Relaxed structures: Nb3MoS8

Sheets with different numbers of (100) layers were taken from layered Nb3MoS8, stacked as in the bulk. Indices refer to the conventional cell of the ordered crystal (Cm). On the hexagonal axes of the simpler crystal in which Nb and Mo aren't told apart, (100) is of the type {0001}. Each sheet stands free in vacuum, and its atoms and in-plane lattice relaxed.

A sheet of Nb3MoS8 (Cm), 1 layer, relaxed in PBE+D3(BJ) (GPAW):
12
Lattice="11.3528 0 0 0 3.2755 0 0 0 16.1478" pbc="T T F"
S 3.813 0 6.508
S 9.397 0 6.503
S 0.932 1.638 6.532
S 6.677 1.638 6.515
Nb 5.746 0 8.077
Nb 11.239 0 8.077
Nb 2.861 1.638 8.077
Mo 8.525 1.638 8.077
S 3.813 0 9.645
S 0.932 1.638 9.621
S 6.677 1.638 9.638
S 9.397 0 9.651

A sheet of Nb3MoS8 (Cm), 2 layers, relaxed in PBE+D3(BJ) (GPAW):
24
Lattice="11.3342 0 0 0 3.269 0 0 0 22.0145" pbc="T T F"
S 3.804 0 6.481
S 9.376 0 6.482
S 0.927 1.635 6.501
S 6.663 1.635 6.49
Nb 5.733 0 8.059
Nb 11.22 0 8.056
Nb 2.85 1.635 8.057
Mo 8.506 1.635 8.064
S 3.799 0 9.617
S 9.384 0 9.627
S 0.928 1.635 9.595
S 6.659 1.635 9.617
S 1.879 0 12.42
S 7.598 0 12.409
S 4.748 1.635 12.411
S 10.325 1.635 12.384
Nb 3.797 0 13.974
Mo 9.452 0 13.952
Nb 0.83 1.635 13.954
Nb 6.675 1.635 13.973
S 1.865 0 15.51
S 7.616 0 15.532
S 4.749 1.635 15.547
S 10.324 1.635 15.53
